Monoclinic Ga3Sc2AlP3N3 from first principles

This crystal was modelled from GaAlN2 (P3m1; itself made from AlN by substitution) by replacing 66.7% of the Al by Sc in an ordered pattern, then replacing 50% of the N by P in an ordered pattern.

How was it computed?
PBEsol: plane-wave DFT (Quantum ESPRESSO), gave the structure
G0W0@PBE: many-body GW (VASP), at the PBEsol geometry

Computing times, on virtual CPUs of a shared server
Method | k-points | One run
PBEsol (Quantum ESPRESSO) | 5×5×5 | 5.2 min on 8 CPUs
r2SCAN+rVV10 (VASP) | 5×5×5 | not given
HSEsol (VASP) | 3×3×3 | not given
G0W0@PBE (VASP) | 2×2×2 | not given
One run is the wall time to compute the 12-atom cell from scratch, at fixed geometry with those k-points, plus any analysis of its bands, orbitals and charges, which differs between methods.

The G0W0@PBE k-mesh misses a band edge, which was reached by a step of 0.21 eV along the PBEsol bands. The formation energy's elemental references include orthorhombic P.

Where are the atoms?
The crystal is monoclinic (Cm). Its primitive cell in POSCAR format:
Ga3Sc2AlP3N3
1.0
-0.1033 -0.0597 5.5219
0.1317 6.2443 -0.0663
-5.6052 -3.2362 0.1325
P N Sc Al Ga
3 3 2 1 3
Direct
0.8945 0.9947 0.9981
0.8945 0.672 0.3368
0.4192 0.3333 0.3624
0.8796 0.3333 0.6848
0.3851 0.0379 0.6676
0.3851 0.6288 0.9631
0.418 0.947 0.9348
0.418 0.7197 0.3212
0.5303 0.3333 0.7105
0.0286 0.0474 0.6737
0.9985 0.3333 0.3874
0.0286 0.6193 0.9596

What is known of its stability?
At 0 K, the machine-learned potential MACE-MPA-0 finds no imaginary vibration at the zone centre. Its PBEsol energy of mixing from Ga3Sc2AlN6 and Ga3Sc2AlP6 in the P31m structure is −39 meV/atom.

What does the calculation predict?
Property | Method and value
Band gap (eV) | PBEsol gives 1.30, G0W0@PBE gives 2.29
Formation energy (eV/atom) | PBEsol gives −0.863
Volume per atom (Å³) | PBEsol gives 15.90

In PBEsol the gap is nearly direct in this ordered cell; the valence edge is mainly P p and N p; the conduction edge is mainly Sc d and Ga s.